Relaxed structures: VO2

A uniaxial stress strained VO2 along [001]. Positive strain is tensile. The atoms and the rest of the lattice relaxed, so that the only stress is the imposed one.

VO2 (P42/mnm), -2% uniaxial strain along [001], spin-polarized, relaxed in PBEsol (GPAW):
{"group": "P4_2/mnm", "cell": {"a": 4.58, "c": 2.759}, "sites": [["O", "4f", 0.2024, 0.7976, 0.5], ["V", "2a", 0, 0, 0]]}

VO2 (P42/mnm), -1% uniaxial strain along [001], spin-polarized, relaxed in PBEsol (GPAW):
{"group": "P4_2/mnm", "cell": {"a": 4.567, "c": 2.788}, "sites": [["O", "4f", 0.2017, 0.7983, 0.5], ["V", "2a", 0, 0, 0]]}

VO2 (P42/mnm), +1% uniaxial strain along [001], spin-polarized, relaxed in PBEsol (GPAW):
{"group": "P4_2/mnm", "cell": {"a": 4.541, "c": 2.844}, "sites": [["O", "4f", 0.2005, 0.7995, 0.5], ["V", "2a", 0, 0, 0]]}

VO2 (P42/mnm), +2% uniaxial strain along [001], spin-polarized, relaxed in PBEsol (GPAW):
{"group": "P4_2/mnm", "cell": {"a": 4.528, "c": 2.872}, "sites": [["O", "4f", 0.2, 0.8, 0.5], ["V", "2a", 0, 0, 0]]}

VO2 (P42/mnm), +2% uniaxial strain along [001], other dimensions held, spin-polarized, relaxed in PBEsol (GPAW):
{"group": "P4_2/mnm", "cell": {"a": 4.554, "c": 2.872}, "sites": [["O", "4f", 0.1997, 0.8003, 0.5], ["V", "2a", 0, 0, 0]]}
